Relaxed structures: TiCuAl2

In TiCuAl2, one Cu atom in 8 (next to 6 Cu and 6 Ti) was replaced by Ni or Zn. All runs used one cell of 32 atoms, in which the atoms and the lattice relaxed.

TiCuAl2 (R-3m), relaxed in PBEsol:
{"group": "R-3m", "cell": {"a": 2.822, "c": 52.059}, "sites": [["Al", "6c", 0, 0, 0.1289], ["Al", "6c", 0, 0, 0.2489], ["Cu", "3a", 0, 0, 0], ["Cu", "3b", 0, 0, 0.5], ["Ti", "6c", 0, 0, 0.3743]]}

TiCuAl2 (R-3m), relaxed in HSE06:
{"group": "R-3m", "cell": {"a": 2.857, "c": 52.309}, "sites": [["Al", "6c", 0, 0, 0.1286], ["Al", "6c", 0, 0, 0.2491], ["Cu", "3a", 0, 0, 0], ["Cu", "3b", 0, 0, 0.5], ["Ti", "6c", 0, 0, 0.3745]]}

Ni substituting for Cu (next to 6 Cu and 6 Ti) in TiCuAl2 (R-3m), 1 in 8, relaxed in r2SCAN:
{"group": "R-3m", "cell": {"a": 5.66, "c": 52.001}, "sites": [["Al", "6c", 0, 0, 0.1288], ["Al", "6c", 0, 0, 0.2492], ["Al", "18h", 0, 0.5, 0.2489], ["Al", "18h", 0.0002, 0.5001, 0.8713], ["Cu", "3b", 0, 0, 0.5], ["Cu", "9d", 0, 0.5, 0.5], ["Cu", "9e", 0, 0.5, 0], ["Ni", "3a", 0, 0, 0], ["Ti", "6c", 0, 0, 0.3742], ["Ti", "18h", 0.0037, 0.5019, 0.6261]]}

Ni substituting for Cu (next to 6 Cu and 6 Ti) in TiCuAl2 (R-3m), 1 in 8, relaxed in PBEsol:
{"group": "R-3m", "cell": {"a": 5.64, "c": 51.866}, "sites": [["Al", "6c", 0, 0, 0.1288], ["Al", "6c", 0, 0, 0.2495], ["Al", "18h", 0, 0.5, 0.2492], ["Al", "18h", 0.0002, 0.5001, 0.8712], ["Cu", "3b", 0, 0, 0.5], ["Cu", "9d", 0, 0.5, 0.5], ["Cu", "9e", 0, 0.5, 0], ["Ni", "3a", 0, 0, 0], ["Ti", "6c", 0, 0, 0.374], ["Ti", "18h", 0.0043, 0.5022, 0.6262]]}

Ni substituting for Cu (next to 6 Cu and 6 Ti) in TiCuAl2 (R-3m), 1 in 8, relaxed in HSE06:
{"group": "R-3m", "cell": {"a": 5.698, "c": 52.164}, "sites": [["Al", "6c", 0, 0, 0.1285], ["Al", "6c", 0, 0, 0.25], ["Al", "18h", 0.0001, 0.5001, 0.8715], ["Al", "18h", 0.0001, 0.5001, 0.2494], ["Cu", "3b", 0, 0, 0.5], ["Cu", "9d", 0, 0.5, 0.5], ["Cu", "9e", 0, 0.5, 0], ["Ni", "3a", 0, 0, 0], ["Ti", "6c", 0, 0, 0.3744], ["Ti", "18h", 0.0083, 0.5042, 0.6261]]}

Zn substituting for Cu (next to 6 Cu and 6 Ti) in TiCuAl2 (R-3m), 1 in 8, relaxed in r2SCAN:
{"group": "R-3m", "cell": {"a": 5.678, "c": 52.384}, "sites": [["Al", "6c", 0, 0, 0.1291], ["Al", "6c", 0, 0, 0.2484], ["Al", "18h", 0.0002, 0.5001, 0.871], ["Al", "18h", 0.0004, 0.5002, 0.7518], ["Cu", "3b", 0, 0, 0.5], ["Cu", "9d", 0, 0.5, 0.5], ["Cu", "9e", 0, 0.5, 0], ["Ti", "6c", 0, 0, 0.3746], ["Ti", "18h", 0.0028, 0.5014, 0.6249], ["Zn", "3a", 0, 0, 0]]}

Zn substituting for Cu (next to 6 Cu and 6 Ti) in TiCuAl2 (R-3m), 1 in 8, relaxed in PBEsol:
{"group": "R-3m", "cell": {"a": 5.642, "c": 52.389}, "sites": [["Al", "6c", 0, 0, 0.1292], ["Al", "6c", 0, 0, 0.2485], ["Al", "18h", 0.0001, 0.5001, 0.8709], ["Al", "18h", 0.0002, 0.5001, 0.7516], ["Cu", "3b", 0, 0, 0.5], ["Cu", "9d", 0, 0.5, 0.5], ["Cu", "9e", 0, 0.5, 0], ["Ti", "6c", 0, 0, 0.3748], ["Ti", "18h", 0.002, 0.501, 0.6248], ["Zn", "3a", 0, 0, 0]]}

Zn substituting for Cu (next to 6 Cu and 6 Ti) in TiCuAl2 (R-3m), 1 in 8, relaxed in HSE06:
{"group": "R-3m", "cell": {"a": 5.738, "c": 52.371}, "sites": [["Al", "6c", 0, 0, 0.1288], ["Al", "6c", 0, 0, 0.2492], ["Al", "18h", 0.0001, 0.5, 0.8713], ["Al", "18h", 0.0008, 0.5004, 0.7511], ["Cu", "3b", 0, 0, 0.5], ["Cu", "9d", 0, 0.5, 0.5], ["Cu", "9e", 0, 0.5, 0], ["Ti", "6c", 0, 0, 0.3744], ["Ti", "18h", 0.0063, 0.5032, 0.6252], ["Zn", "3a", 0, 0, 0]]}
